Relaxed structures: CaLaPd5P2

In CaLaPd5P2, one Ca atom in 4 was replaced by Sr, Ba or Hf. All runs used one cell of 36 atoms, in which the atoms and the lattice relaxed.

CaLaPd5P2 (P4/mmm), relaxed in r2SCAN:
{"group": "P4/mmm", "cell": {"a": 4.227, "c": 8.729}, "sites": [["Ca", "1a", 0, 0, 0], ["La", "1b", 0, 0, 0.5], ["P", "2h", 0.5, 0.5, 0.3676], ["Pd", "1c", 0.5, 0.5, 0], ["Pd", "4i", 0, 0.5, 0.2326]]}

CaLaPd5P2 (P4/mmm), relaxed in PBEsol:
{"group": "P4/mmm", "cell": {"a": 4.177, "c": 8.675}, "sites": [["Ca", "1a", 0, 0, 0], ["La", "1b", 0, 0, 0.5], ["P", "2h", 0.5, 0.5, 0.3671], ["Pd", "1c", 0.5, 0.5, 0], ["Pd", "4i", 0, 0.5, 0.2323]]}

CaLaPd5P2 (P4/mmm), relaxed in HSE06:
{"group": "P4/mmm", "cell": {"a": 4.236, "c": 8.682}, "sites": [["Ca", "1a", 0, 0, 0], ["La", "1b", 0, 0, 0.5], ["P", "2h", 0.5, 0.5, 0.3679], ["Pd", "1c", 0.5, 0.5, 0], ["Pd", "4i", 0, 0.5, 0.2348]]}

Sr substituting for Ca in CaLaPd5P2 (P4/mmm), 1 in 4, relaxed in r2SCAN:
{"group": "I4/mmm", "cell": {"a": 8.481, "c": 17.521}, "sites": [["Ca", "2b", 0, 0, 0.5], ["Ca", "4c", 0, 0.5, 0], ["La", "4d", 0, 0.5, 0.25], ["La", "4e", 0, 0, 0.2499], ["P", "16m", 0.2496, 0.2496, 0.316], ["Pd", "8h", 0.2465, 0.2465, 0.5], ["Pd", "16n", 0, 0.2491, 0.3834], ["Pd", "16n", 0, 0.2546, 0.1182], ["Sr", "2a", 0, 0, 0]]}

Sr substituting for Ca in CaLaPd5P2 (P4/mmm), 1 in 4, relaxed in PBEsol:
{"group": "I4/mmm", "cell": {"a": 8.379, "c": 17.411}, "sites": [["Ca", "2b", 0, 0, 0.5], ["Ca", "4c", 0, 0.5, 0], ["La", "4d", 0, 0.5, 0.25], ["La", "4e", 0, 0, 0.2498], ["P", "16m", 0.2495, 0.2495, 0.3162], ["Pd", "8h", 0.2469, 0.2469, 0.5], ["Pd", "16n", 0, 0.2491, 0.3836], ["Pd", "16n", 0, 0.2539, 0.1178], ["Sr", "2a", 0, 0, 0]]}

Sr substituting for Ca in CaLaPd5P2 (P4/mmm), 1 in 4, relaxed in HSE06:
{"group": "I4/mmm", "cell": {"a": 8.496, "c": 17.432}, "sites": [["Ca", "2b", 0, 0, 0.5], ["Ca", "4c", 0, 0.5, 0], ["La", "4d", 0, 0.5, 0.25], ["La", "4e", 0, 0, 0.2499], ["P", "16m", 0.2496, 0.2496, 0.3158], ["Pd", "8h", 0.2468, 0.2468, 0.5], ["Pd", "16n", 0, 0.2492, 0.3823], ["Pd", "16n", 0, 0.2539, 0.119], ["Sr", "2a", 0, 0, 0]]}

Ba substituting for Ca in CaLaPd5P2 (P4/mmm), 1 in 4, relaxed in r2SCAN:
{"group": "I4/mmm", "cell": {"a": 8.508, "c": 17.592}, "sites": [["Ba", "2a", 0, 0, 0], ["Ca", "2b", 0, 0, 0.5], ["Ca", "4c", 0, 0.5, 0], ["La", "4d", 0, 0.5, 0.25], ["La", "4e", 0, 0, 0.25], ["P", "16m", 0.2491, 0.2491, 0.3159], ["Pd", "8h", 0.2437, 0.2437, 0.5], ["Pd", "16n", 0, 0.2483, 0.3831], ["Pd", "16n", 0, 0.2584, 0.1197]]}

Ba substituting for Ca in CaLaPd5P2 (P4/mmm), 1 in 4, relaxed in PBEsol:
{"group": "I4/mmm", "cell": {"a": 8.399, "c": 17.475}, "sites": [["Ba", "2a", 0, 0, 0], ["Ca", "2b", 0, 0, 0.5], ["Ca", "4c", 0, 0.5, 0], ["La", "4d", 0, 0.5, 0.25], ["La", "4e", 0, 0, 0.2499], ["P", "16m", 0.249, 0.249, 0.316], ["Pd", "8h", 0.2449, 0.2449, 0.5], ["Pd", "16n", 0, 0.2485, 0.3833], ["Pd", "16n", 0, 0.2566, 0.119]]}

Ba substituting for Ca in CaLaPd5P2 (P4/mmm), 1 in 4, relaxed in HSE06:
{"group": "I4/mmm", "cell": {"a": 8.52, "c": 17.501}, "sites": [["Ba", "2a", 0, 0, 0], ["Ca", "2b", 0, 0, 0.5], ["Ca", "4c", 0, 0.5, 0], ["La", "4d", 0, 0.5, 0.25], ["La", "4e", 0, 0, 0.25], ["P", "16m", 0.2491, 0.2491, 0.3157], ["Pd", "8h", 0.2445, 0.2445, 0.5], ["Pd", "16n", 0, 0.2486, 0.3819], ["Pd", "16n", 0, 0.2568, 0.1204]]}

Hf substituting for Ca in CaLaPd5P2 (P4/mmm), 1 in 4, relaxed in r2SCAN:
{"group": "I4/mmm", "cell": {"a": 8.382, "c": 17.658}, "sites": [["Ca", "2b", 0, 0, 0.5], ["Ca", "4c", 0, 0.5, 0], ["Hf", "2a", 0, 0, 0], ["La", "4d", 0, 0.5, 0.25], ["La", "4e", 0, 0, 0.2514], ["P", "16m", 0.2496, 0.2496, 0.1831], ["Pd", "8h", 0.2421, 0.2421, 0], ["Pd", "16n", 0, 0.2418, 0.1132], ["Pd", "16n", 0, 0.2521, 0.3845]]}

Hf substituting for Ca in CaLaPd5P2 (P4/mmm), 1 in 4, relaxed in PBEsol:
{"group": "I4/mmm", "cell": {"a": 8.28, "c": 17.575}, "sites": [["Ca", "2b", 0, 0, 0.5], ["Ca", "4c", 0, 0.5, 0], ["Hf", "2a", 0, 0, 0], ["La", "4d", 0, 0.5, 0.25], ["La", "4e", 0, 0, 0.2512], ["P", "16m", 0.2497, 0.2497, 0.1832], ["Pd", "8h", 0.2427, 0.2427, 0], ["Pd", "16n", 0, 0.2428, 0.1134], ["Pd", "16n", 0, 0.252, 0.3845]]}

Hf substituting for Ca in CaLaPd5P2 (P4/mmm), 1 in 4, relaxed in HSE06:
{"group": "I4/mmm", "cell": {"a": 8.42, "c": 17.452}, "sites": [["Ca", "2b", 0, 0, 0.5], ["Ca", "4c", 0, 0.5, 0], ["Hf", "2a", 0, 0, 0], ["La", "4d", 0, 0.5, 0.25], ["La", "4e", 0, 0, 0.2518], ["P", "16m", 0.2498, 0.2498, 0.1832], ["Pd", "8h", 0.2407, 0.2407, 0], ["Pd", "16n", 0, 0.2412, 0.1146], ["Pd", "16n", 0, 0.2523, 0.3836]]}
